Relaxed structures: Ga3AlO6

One point defect at a time was put into Ga3AlO6: O vacancy (site 2 of 6); O vacancy (site 4 of 6); O vacancy (site 5 of 6). The perfect cell has 30 atoms. Its lattice was held, and the atoms relaxed.

A neutral O vacancy (site 2 of 6) in Ga3AlO6 (Cm), 30-atom cell, relaxed in PBEsol (VASP):
29
Lattice="-0.6305 -3.2531 -5.6042 -4.1824 -2.5835 5.6037 -6.9793 2.9185 -0.0004" pbc="T T T"
O -6.91 -1.61 -4.179
Al -2.627 -2.2 -3.799
O -4.304 -2.614 -3.18
O -2.605 -0.7 -2.508
O -8.877 -0.586 -2.53
Ga -3.727 -4.04 -1.772
Ga -4.477 -1.096 -1.75
O -7.015 1.365 -1.536
O -6.313 -1.553 -1.433
Ga -6.893 -3.261 -1.124
Ga -7.641 -0.325 -1.141
Ga -1.369 -0.348 -1.145
O -9.931 -2.46 -0.607
O -3.719 -2.473 -0.618
O -4.439 0.454 -0.593
O -7.222 -3.388 0.677
O -7.955 -0.411 0.662
O -1.715 -0.377 0.659
Ga -4.206 -2.837 1.174
Ga -10.569 -2.372 1.176
Ga -5.021 0.305 1.154
O -5.509 -1.463 1.452
Al -7.314 -1.827 1.775
Al -8.043 1.128 1.766
O -9.085 -2.261 2.423
O -2.831 -2.235 2.41
O -7.482 -0.31 3.102
Ga -9.32 -0.751 3.826
O -4.925 -1.231 4.202

A neutral O vacancy (site 4 of 6) in Ga3AlO6 (Cm), 30-atom cell, relaxed in PBEsol (VASP):
29
Lattice="-0.6305 -3.2531 -5.6042 -4.1824 -2.5835 5.6037 -6.9793 2.9185 -0.0004" pbc="T T T"
O -6.918 -1.695 -4.103
Al -2.456 -2.14 -3.865
O -4.223 -2.596 -3.183
O -2.633 -0.66 -2.514
O -8.879 -0.637 -2.489
Ga -3.747 -4.001 -1.747
Ga -4.47 -1.13 -1.743
O -6.308 -1.613 -1.414
O -6.96 1.378 -1.416
Ga -7.188 -3.337 -1.337
Ga -1.339 -0.305 -1.189
Ga -7.591 -0.336 -1.121
O -3.656 -2.453 -0.579
O -9.984 -2.429 -0.562
O -4.473 0.402 -0.567
O -7.307 -3.412 0.591
O -1.767 -0.401 0.612
O -7.939 -0.412 0.739
Ga -10.46 -2.571 1.209
Ga -4.192 -2.597 1.172
Ga -4.965 0.311 1.199
O -4.833 -4.285 1.486
O -5.566 -1.405 1.489
Al -7.335 -1.951 1.643
Al -8.103 1.206 1.694
O -2.798 -2.265 2.423
O -9.065 -2.216 2.426
Ga -9.238 -0.737 3.881
O -4.961 -1.169 4.147

A neutral O vacancy (site 5 of 6) in Ga3AlO6 (Cm), 30-atom cell, relaxed in PBEsol (VASP):
29
Lattice="-0.6305 -3.2531 -5.6042 -4.1824 -2.5835 5.6037 -6.9793 2.9185 -0.0004" pbc="T T T"
Al -2.425 -2.157 -3.807
O -4.23 -2.581 -3.205
O -2.62 -0.653 -2.492
O -8.889 -0.624 -2.453
Ga -3.718 -4.005 -1.772
Ga -4.496 -1.108 -1.784
O -6.33 -1.523 -1.479
O -7.018 1.3 -1.447
Ga -6.901 -3.239 -1.167
Ga -1.342 -0.376 -1.119
Ga -7.714 -0.37 -0.732
O -9.977 -2.487 -0.638
O -3.726 -2.454 -0.62
O -4.405 0.465 -0.648
O -7.272 -3.372 0.642
O -1.749 -0.425 0.675
Ga -10.477 -2.594 1.136
Ga -4.212 -2.587 1.14
Ga -4.914 0.339 1.118
O -4.829 -4.288 1.434
O -5.567 -1.362 1.403
O -6.289 1.53 1.404
Al -7.291 -1.901 1.817
Al -8.045 1.239 1.902
O -9.098 -2.232 2.345
O -2.836 -2.28 2.364
O -7.52 -0.311 3
Ga -9.399 -0.788 3.79
O -4.941 -1.236 4.122
